Relaxed structures: CdHg2Te3

In CdHg2Te3, every Hg atom was replaced by Be, Zn or Pb. Each began in the structure of CdHg2Te3, and the atoms and the lattice relaxed within its symmetry.

CdBe2Te3 (C222), relaxed in PBEsol (GPAW):
{"group": "C222", "cell": {"a": 3.968, "b": 7.458, "c": 9.434}, "sites": [["Be", "4k", 0.25, 0.25, 0.1502], ["Cd", "2c", 0, 0.5, 0.5], ["Te", "2b", 0, 0.5, 0], ["Te", "4k", 0.25, 0.25, 0.6958]]}

CdPb2Te3 (C2/m), held on the lattice of CdHg2Te3, relaxed in PBEsol (GPAW):
{"group": "C2/m", "cell": {"a": 7.773, "b": 4.526, "c": 10.204, "beta": 92.0}, "sites": [["Cd", "2d", 0, 0.5, 0.5], ["Pb", "4i", 0.1665, 0, 0.1741], ["Te", "2b", 0, 0.5, 0], ["Te", "4i", 0.1633, 0, 0.6481]]}
